Relaxed structures: Ti6Nb4CoPd

Biaxial strain was applied to Ti6Nb4CoPd in the (110) plane. Positive strain is tensile. Indices refer to the conventional cell of the ordered crystal (I4/mmm). On the tetragonal axes of the simpler crystal in which Co and Pd aren't told apart, (110) is of the type {100}. The atoms and the rest of the lattice relaxed, so that the only stress is the imposed one.

Ti6Nb4CoPd (I4/mmm), relaxed in LDA (VASP):
{"group": "I4/mmm", "cell": {"a": 4.396, "c": 19.181}, "sites": [["Co", "2a", 0, 0, 0], ["Nb", "4e", 0, 0, 0.1629], ["Nb", "4e", 0, 0, 0.3353], ["Pd", "2b", 0, 0, 0.5], ["Ti", "4d", 0, 0.5, 0.25], ["Ti", "8g", 0, 0.5, 0.0771]]}

Ti6Nb4CoPd (I4/mmm), relaxed in MS0 (VASP):
{"group": "I4/mmm", "cell": {"a": 4.425, "c": 19.884}, "sites": [["Co", "2a", 0, 0, 0], ["Nb", "4e", 0, 0, 0.1631], ["Nb", "4e", 0, 0, 0.3363], ["Pd", "2b", 0, 0, 0.5], ["Ti", "4d", 0, 0.5, 0.25], ["Ti", "8g", 0, 0.5, 0.0761]]}

Ti6Nb4CoPd (I4/mmm), +0.5% biaxial strain in the (110) plane, relaxed in PBEsol (our DFT code):
{"group": "Fmmm", "cell": {"a": 6.207, "b": 6.283, "c": 19.529}, "sites": [["Co", "4a", 0, 0, 0], ["Nb", "8i", 0, 0, 0.1631], ["Nb", "8i", 0, 0, 0.3355], ["Pd", "4b", 0, 0, 0.5], ["Ti", "8f", 0.25, 0.25, 0.25], ["Ti", "16j", 0.25, 0.25, 0.077]]}

Ti6Nb4CoPd (I4/mmm), +0.5% biaxial strain in the (110) plane, relaxed in r2SCAN (our DFT code):
{"group": "Fmmm", "cell": {"a": 6.224, "b": 6.3, "c": 20.018}, "sites": [["Co", "4a", 0, 0, 0], ["Nb", "8i", 0, 0, 0.1625], ["Nb", "8i", 0, 0, 0.3363], ["Pd", "4b", 0, 0, 0.5], ["Ti", "8f", 0.25, 0.25, 0.25], ["Ti", "16j", 0.25, 0.25, 0.0759]]}

Ti6Nb4CoPd (I4/mmm), +0.5% biaxial strain in the (110) plane, relaxed in HSE06 (our DFT code):
{"group": "Fmmm", "cell": {"a": 6.142, "b": 6.233, "c": 20.38}, "sites": [["Co", "4a", 0, 0, 0], ["Nb", "8i", 0, 0, 0.1619], ["Nb", "8i", 0, 0, 0.3374], ["Pd", "4b", 0, 0, 0.5], ["Ti", "8f", 0.25, 0.25, 0.25], ["Ti", "16j", 0.25, 0.25, 0.0751]]}

Ti6Nb4CoPd (I4/mmm), +1% biaxial strain in the (110) plane, relaxed in PBEsol (our DFT code):
{"group": "Fmmm", "cell": {"a": 6.163, "b": 6.314, "c": 19.626}, "sites": [["Co", "4a", 0, 0, 0], ["Nb", "8i", 0, 0, 0.163], ["Nb", "8i", 0, 0, 0.3357], ["Pd", "4b", 0, 0, 0.5], ["Ti", "8f", 0.25, 0.25, 0.25], ["Ti", "16j", 0.25, 0.25, 0.0768]]}

Ti6Nb4CoPd (I4/mmm), +1% biaxial strain in the (110) plane, relaxed in r2SCAN (our DFT code):
{"group": "Fmmm", "cell": {"a": 6.178, "b": 6.331, "c": 20.118}, "sites": [["Co", "4a", 0, 0, 0], ["Nb", "8i", 0, 0, 0.1623], ["Nb", "8i", 0, 0, 0.3365], ["Pd", "4b", 0, 0, 0.5], ["Ti", "8f", 0.25, 0.25, 0.25], ["Ti", "16j", 0.25, 0.25, 0.0757]]}

Ti6Nb4CoPd (I4/mmm), +1% biaxial strain in the (110) plane, relaxed in MS0 (VASP):
{"group": "Fmmm", "cell": {"a": 6.164, "b": 6.321, "c": 20.082}, "sites": [["Co", "4a", 0, 0, 0], ["Nb", "8i", 0, 0, 0.1628], ["Nb", "8i", 0, 0, 0.3366], ["Pd", "4b", 0, 0, 0.5], ["Ti", "8f", 0.25, 0.25, 0.25], ["Ti", "16j", 0.25, 0.25, 0.0758]]}

Ti6Nb4CoPd (I4/mmm), +1% biaxial strain in the (110) plane, relaxed in HSE06 (our DFT code):
{"group": "Fmmm", "cell": {"a": 6.078, "b": 6.264, "c": 20.482}, "sites": [["Co", "4a", 0, 0, 0], ["Nb", "8i", 0, 0, 0.1617], ["Nb", "8i", 0, 0, 0.3376], ["Pd", "4b", 0, 0, 0.5], ["Ti", "8f", 0.25, 0.25, 0.25], ["Ti", "16j", 0.25, 0.25, 0.0748]]}

Ti6Nb4CoPd (I4/mmm), +1.5% biaxial strain in the (110) plane, relaxed in PBEsol (our DFT code):
{"group": "Fmmm", "cell": {"a": 6.122, "b": 6.346, "c": 19.723}, "sites": [["Co", "4a", 0, 0, 0], ["Nb", "8i", 0, 0, 0.1628], ["Nb", "8i", 0, 0, 0.3358], ["Pd", "4b", 0, 0, 0.5], ["Ti", "8f", 0.25, 0.25, 0.25], ["Ti", "16j", 0.25, 0.25, 0.0767]]}

Ti6Nb4CoPd (I4/mmm), +1.5% biaxial strain in the (110) plane, relaxed in LDA (VASP):
{"group": "Fmmm", "cell": {"a": 6.088, "b": 6.31, "c": 19.472}, "sites": [["Co", "4a", 0, 0, 0], ["Nb", "8i", 0, 0, 0.1627], ["Nb", "8i", 0, 0, 0.3358], ["Pd", "4b", 0, 0, 0.5], ["Ti", "8f", 0.25, 0.25, 0.25], ["Ti", "16j", 0.25, 0.25, 0.0766]]}

Ti6Nb4CoPd (I4/mmm), +1.5% biaxial strain in the (110) plane, relaxed in r2SCAN (our DFT code):
{"group": "Fmmm", "cell": {"a": 6.126, "b": 6.362, "c": 20.217}, "sites": [["Co", "4a", 0, 0, 0], ["Nb", "8i", 0, 0, 0.1621], ["Nb", "8i", 0, 0, 0.3367], ["Pd", "4b", 0, 0, 0.5], ["Ti", "8f", 0.25, 0.25, 0.25], ["Ti", "16j", 0.25, 0.25, 0.0755]]}

Ti6Nb4CoPd (I4/mmm), +1.5% biaxial strain in the (110) plane, relaxed in HSE06 (our DFT code):
{"group": "Fmmm", "cell": {"a": 6.039, "b": 6.295, "c": 20.583}, "sites": [["Co", "4a", 0, 0, 0], ["Nb", "8i", 0, 0, 0.1616], ["Nb", "8i", 0, 0, 0.3377], ["Pd", "4b", 0, 0, 0.5], ["Ti", "8f", 0.25, 0.25, 0.25], ["Ti", "16j", 0.25, 0.25, 0.0748]]}

Ti6Nb4CoPd (I4/mmm), +1.5% biaxial strain in the (110) plane, other dimensions held, relaxed in PBEsol (our DFT code):
{"group": "Fmmm", "cell": {"a": 6.252, "b": 6.346, "c": 19.723}, "sites": [["Co", "4a", 0, 0, 0], ["Nb", "8i", 0, 0, 0.1629], ["Nb", "8i", 0, 0, 0.3357], ["Pd", "4b", 0, 0, 0.5], ["Ti", "8f", 0.25, 0.25, 0.25], ["Ti", "16j", 0.25, 0.25, 0.0768]]}

Ti6Nb4CoPd (I4/mmm), +1.5% biaxial strain in the (110) plane, other dimensions held, relaxed in r2SCAN (our DFT code):
{"group": "Fmmm", "cell": {"a": 6.268, "b": 6.362, "c": 20.217}, "sites": [["Co", "4a", 0, 0, 0], ["Nb", "8i", 0, 0, 0.1622], ["Nb", "8i", 0, 0, 0.3365], ["Pd", "4b", 0, 0, 0.5], ["Ti", "8f", 0.25, 0.25, 0.25], ["Ti", "16j", 0.25, 0.25, 0.0757]]}

Ti6Nb4CoPd (I4/mmm), +1.5% biaxial strain in the (110) plane, other dimensions held, relaxed in HSE06 (our DFT code):
{"group": "Fmmm", "cell": {"a": 6.202, "b": 6.295, "c": 20.583}, "sites": [["Co", "4a", 0, 0, 0], ["Nb", "8i", 0, 0, 0.1615], ["Nb", "8i", 0, 0, 0.3377], ["Pd", "4b", 0, 0, 0.5], ["Ti", "8f", 0.25, 0.25, 0.25], ["Ti", "16j", 0.25, 0.25, 0.0748]]}
